Relaxed structures: SrTiO3

In SrTiO3, one Ti atom in 8 was replaced by Ge, As or Se. All runs used one cell of 40 atoms, in which the atoms and the lattice relaxed.

Ge substituting for Ti in SrTiO3 (I4/mcm), 1 in 8, relaxed in r2SCAN (our DFT code):
{"group": "I4/m", "cell": {"a": 7.783, "c": 15.589}, "sites": [["Ge", "2a", 0, 0, 0], ["O", "4e", 0, 0, 0.1218], ["O", "4e", 0, 0, 0.3743], ["O", "8g", 0, 0.5, 0.1248], ["O", "8h", 0.0093, 0.7499, 0.5], ["O", "8h", 0.0095, 0.7541, 0], ["O", "16i", 0.017, 0.2499, 0.2494], ["Sr", "16i", 0.249, 0.7509, 0.1243], ["Ti", "2b", 0, 0, 0.5], ["Ti", "4c", 0, 0.5, 0], ["Ti", "4d", 0, 0.5, 0.25], ["Ti", "4e", 0, 0, 0.2491]]}

Ge substituting for Ti in SrTiO3 (I4/mcm), 1 in 8, relaxed in PBEsol (our DFT code):
{"group": "I4/m", "cell": {"a": 7.744, "c": 15.557}, "sites": [["Ge", "2a", 0, 0, 0], ["O", "4e", 0, 0, 0.1224], ["O", "4e", 0, 0, 0.3743], ["O", "8g", 0, 0.5, 0.1249], ["O", "8h", 0.0168, 0.7499, 0.5], ["O", "8h", 0.0174, 0.7534, 0], ["O", "16i", 0.025, 0.2499, 0.2496], ["Sr", "16i", 0.2495, 0.2496, 0.1243], ["Ti", "2b", 0, 0, 0.5], ["Ti", "4c", 0, 0.5, 0], ["Ti", "4d", 0, 0.5, 0.25], ["Ti", "4e", 0, 0, 0.2491]]}

Ge substituting for Ti in SrTiO3 (I4/mcm), 1 in 8, relaxed in SOGGA (VASP):
{"group": "I4/m", "cell": {"a": 7.743, "c": 15.538}, "sites": [["Ge", "2a", 0, 0, 0], ["O", "4e", 0, 0, 0.1223], ["O", "4e", 0, 0, 0.3743], ["O", "8g", 0, 0.5, 0.1249], ["O", "8h", 0.0143, 0.7499, 0.5], ["O", "8h", 0.0148, 0.7535, 0], ["O", "16i", 0.0223, 0.2499, 0.2496], ["Sr", "16i", 0.2496, 0.2496, 0.1244], ["Ti", "2b", 0, 0, 0.5], ["Ti", "4c", 0, 0.5, 0], ["Ti", "4d", 0, 0.5, 0.25], ["Ti", "4e", 0, 0, 0.2489]]}

Ge substituting for Ti in SrTiO3 (I4/mcm), 1 in 8, relaxed in r2SCAN+rVV10 (our DFT code):
{"group": "I4/m", "cell": {"a": 7.761, "c": 15.55}, "sites": [["Ge", "2a", 0, 0, 0], ["O", "4e", 0, 0, 0.1219], ["O", "4e", 0, 0, 0.3743], ["O", "8g", 0, 0.5, 0.1248], ["O", "8h", 0.0093, 0.7499, 0.5], ["O", "8h", 0.0095, 0.7541, 0], ["O", "16i", 0.0175, 0.2499, 0.2494], ["Sr", "16i", 0.2492, 0.7507, 0.1243], ["Ti", "2b", 0, 0, 0.5], ["Ti", "4c", 0, 0.5, 0], ["Ti", "4d", 0, 0.5, 0.25], ["Ti", "4e", 0, 0, 0.249]]}

As substituting for Ti in SrTiO3 (I4/mcm), 1 in 8, spin-polarized, relaxed in r2SCAN (our DFT code):
{"group": "I4/m", "cell": {"a": 7.781, "c": 15.613}, "sites": [["As", "2a", 0, 0, 0], ["O", "4e", 0, 0, 0.1161], ["O", "4e", 0, 0, 0.3734], ["O", "8g", 0, 0.5, 0.1242], ["O", "8h", 0.0063, 0.749, 0.5], ["O", "8h", 0.0071, 0.7604, 0], ["O", "16i", 0.0073, 0.2493, 0.2478], ["Sr", "16i", 0.2491, 0.7507, 0.1258], ["Ti", "2b", 0, 0, 0.5], ["Ti", "4c", 0, 0.5, 0], ["Ti", "4d", 0, 0.5, 0.25], ["Ti", "4e", 0, 0, 0.2525]]}

As substituting for Ti in SrTiO3 (I4/mcm), 1 in 8, spin-polarized, relaxed in PBEsol (our DFT code):
{"group": "I4/m", "cell": {"a": 7.743, "c": 15.571}, "sites": [["As", "2a", 0, 0, 0], ["O", "4e", 0, 0, 0.117], ["O", "4e", 0, 0, 0.3735], ["O", "8g", 0, 0.5, 0.1242], ["O", "8h", 0.0171, 0.7491, 0.5], ["O", "8h", 0.0198, 0.7596, 0], ["O", "16i", 0.0173, 0.2493, 0.248], ["Sr", "16i", 0.2499, 0.75, 0.1261], ["Ti", "2b", 0, 0, 0.5], ["Ti", "4c", 0, 0.5, 0], ["Ti", "4d", 0, 0.5, 0.25], ["Ti", "4e", 0, 0, 0.252]]}

As substituting for Ti in SrTiO3 (I4/mcm), 1 in 8, spin-polarized, relaxed in SOGGA (VASP):
{"group": "I4/m", "cell": {"a": 7.747, "c": 15.545}, "sites": [["As", "2a", 0, 0, 0], ["O", "4e", 0, 0, 0.1174], ["O", "4e", 0, 0, 0.3735], ["O", "8g", 0, 0.5, 0.1242], ["O", "8h", 0.0125, 0.7491, 0.5], ["O", "8h", 0.0146, 0.7594, 0], ["O", "16i", 0.0116, 0.2494, 0.2481], ["Sr", "16i", 0.2498, 0.7502, 0.3738], ["Ti", "2b", 0, 0, 0.5], ["Ti", "4c", 0, 0.5, 0], ["Ti", "4d", 0, 0.5, 0.25], ["Ti", "4e", 0, 0, 0.2516]]}

As substituting for Ti in SrTiO3 (I4/mcm), 1 in 8, spin-polarized, relaxed in r2SCAN+rVV10 (our DFT code):
{"group": "I4/m", "cell": {"a": 7.763, "c": 15.563}, "sites": [["As", "2a", 0, 0, 0], ["O", "4e", 0, 0, 0.1164], ["O", "4e", 0, 0, 0.3734], ["O", "8g", 0, 0.5, 0.1242], ["O", "8h", 0.0058, 0.749, 0.5], ["O", "8h", 0.0066, 0.7605, 0], ["O", "16i", 0.007, 0.2493, 0.2478], ["Sr", "16i", 0.2495, 0.7504, 0.1258], ["Ti", "2b", 0, 0, 0.5], ["Ti", "4c", 0, 0.5, 0], ["Ti", "4d", 0, 0.5, 0.25], ["Ti", "4e", 0, 0, 0.2519]]}

Se substituting for Ti in SrTiO3 (I4/mcm), 1 in 8, relaxed in r2SCAN (our DFT code):
{"group": "I4/m", "cell": {"a": 7.82, "c": 15.734}, "sites": [["O", "4e", 0, 0, 0.1277], ["O", "4e", 0, 0, 0.3753], ["O", "8g", 0, 0.5, 0.1252], ["O", "8h", 0.0274, 0.7504, 0.5], ["O", "8h", 0.0309, 0.7455, 0], ["O", "16i", 0.0165, 0.2501, 0.251], ["Se", "2a", 0, 0, 0], ["Sr", "16i", 0.249, 0.7502, 0.3739], ["Ti", "2b", 0, 0, 0.5], ["Ti", "4c", 0, 0.5, 0], ["Ti", "4d", 0, 0.5, 0.25], ["Ti", "4e", 0, 0, 0.2516]]}

Se substituting for Ti in SrTiO3 (I4/mcm), 1 in 8, relaxed in PBEsol (our DFT code):
{"group": "I4/m", "cell": {"a": 7.778, "c": 15.696}, "sites": [["O", "4e", 0, 0, 0.1278], ["O", "4e", 0, 0, 0.3753], ["O", "8g", 0, 0.5, 0.1252], ["O", "8h", 0.0333, 0.7505, 0.5], ["O", "8h", 0.0379, 0.7453, 0], ["O", "16i", 0.0223, 0.2501, 0.2511], ["Se", "2a", 0, 0, 0], ["Sr", "16i", 0.2486, 0.7504, 0.3737], ["Ti", "2b", 0, 0, 0.5], ["Ti", "4c", 0, 0.5, 0], ["Ti", "4d", 0, 0.5, 0.25], ["Ti", "4e", 0, 0, 0.2515]]}

Se substituting for Ti in SrTiO3 (I4/mcm), 1 in 8, relaxed in SOGGA (VASP):
{"group": "I4/m", "cell": {"a": 7.777, "c": 15.679}, "sites": [["O", "4e", 0, 0, 0.1277], ["O", "4e", 0, 0, 0.3753], ["O", "8g", 0, 0.5, 0.1252], ["O", "8h", 0.0314, 0.7504, 0.5], ["O", "8h", 0.0359, 0.7455, 0], ["O", "16i", 0.0203, 0.2501, 0.2511], ["Se", "2a", 0, 0, 0], ["Sr", "16i", 0.2486, 0.7504, 0.3738], ["Ti", "2b", 0, 0, 0.5], ["Ti", "4c", 0, 0.5, 0], ["Ti", "4d", 0, 0.5, 0.25], ["Ti", "4e", 0, 0, 0.2514]]}

Se substituting for Ti in SrTiO3 (I4/mcm), 1 in 8, relaxed in r2SCAN+rVV10 (our DFT code):
{"group": "I4/m", "cell": {"a": 7.797, "c": 15.698}, "sites": [["O", "4e", 0, 0, 0.1277], ["O", "4e", 0, 0, 0.3753], ["O", "8g", 0, 0.5, 0.1252], ["O", "8h", 0.0287, 0.7504, 0.5], ["O", "8h", 0.0323, 0.7456, 0], ["O", "16i", 0.0172, 0.2501, 0.251], ["Se", "2a", 0, 0, 0], ["Sr", "16i", 0.249, 0.7502, 0.3739], ["Ti", "2b", 0, 0, 0.5], ["Ti", "4c", 0, 0.5, 0], ["Ti", "4d", 0, 0.5, 0.25], ["Ti", "4e", 0, 0, 0.2516]]}
